Relaxed structures: BaTlSiH

Films of BaTlSiH with (11-20) faces were cut to different thicknesses. Each has the bulk's composition, and bare surfaces. Indices refer to the conventional cell of the ordered crystal (P3m1). The in-plane lattice was held at the bulk's, and all atoms relaxed.

BaTlSiH (P3m1), relaxed in PBEsol (GPAW):
{"group": "P3m1", "cell": {"a": 4.511, "c": 5.218}, "sites": [["Ba", "1b", "1/3", "2/3", 0.9901], ["H", "1a", 0, 0, 0.9224], ["Si", "1c", "2/3", "1/3", 0.4191], ["Tl", "1a", 0, 0, 0.5255]]}

The (11-20) surface of BaTlSiH (P3m1), 4.5 Å film, relaxed in PBEsol (GPAW):
8
Lattice="5.2191 0 0 0 7.8121 0 0 0 15.2591" pbc="T T F"
H 0.672 6.281 5.971
Si 2.892 1.45 6.518
Tl 2.449 6.67 6.568
Ba 5.171 3.828 6.739
Ba 5.171 7.734 8.52
Tl 2.449 2.764 8.691
Si 2.892 5.356 8.741
H 0.672 2.374 9.289

The (11-20) surface of BaTlSiH (P3m1), 6.8 Å film, relaxed in PBEsol (GPAW):
12
Lattice="5.2191 0 0 0 7.8121 0 0 0 17.5181" pbc="T T F"
H 1.617 5.704 5.396
Si 2.527 1.603 6.29
Ba 5.19 3.79 6.471
Tl 2.323 6.885 6.634
Ba 4.928 0.23 8.759
Tl 2.492 2.598 8.759
H 0.028 2.767 8.759
Si 2.79 5.316 8.759
Tl 2.323 6.885 10.885
Ba 5.19 3.79 11.047
Si 2.527 1.603 11.228
H 1.617 5.704 12.123

The (11-20) surface of BaTlSiH (P3m1), 9.0 Å film, relaxed in PBEsol (GPAW):
16
Lattice="5.2191 0 0 0 7.8121 0 0 0 19.7772" pbc="T T F"
H 1.874 5.639 5.241
Si 2.576 1.583 6.303
Ba 0.007 3.771 6.444
Tl 2.373 6.871 6.521
Si 2.638 5.318 8.642
H 0.089 2.703 8.729
Tl 2.502 2.605 8.752
Ba 5.089 0.154 8.892
Ba 5.089 4.06 10.886
Tl 2.502 6.511 11.025
H 0.089 6.609 11.048
Si 2.638 1.412 11.135
Tl 2.373 2.965 13.256
Ba 0.007 7.677 13.333
Si 2.576 5.489 13.474
H 1.874 1.733 14.536

The (11-20) surface of BaTlSiH (P3m1), 11.3 Å film, relaxed in PBEsol (GPAW):
20
Lattice="5.2191 0 0 0 7.8121 0 0 0 22.0362" pbc="T T F"
H 2.002 5.555 5.297
Si 2.58 1.555 6.255
Ba 5.202 3.779 6.441
Tl 2.386 6.845 6.565
Tl 2.466 2.615 8.689
H 0.172 2.711 8.726
Si 2.746 5.299 8.678
Ba 5.1 0.144 8.856
Si 2.749 1.409 11.018
Ba 5.159 3.972 11.018
H 0.265 6.569 11.018
Tl 2.436 6.56 11.018
Ba 5.1 0.144 13.18
Tl 2.466 2.615 13.348
H 0.172 2.711 13.31
Si 2.746 5.299 13.359
Tl 2.386 6.845 15.472
Ba 5.202 3.779 15.595
Si 2.58 1.555 15.782
H 2.002 5.555 16.739
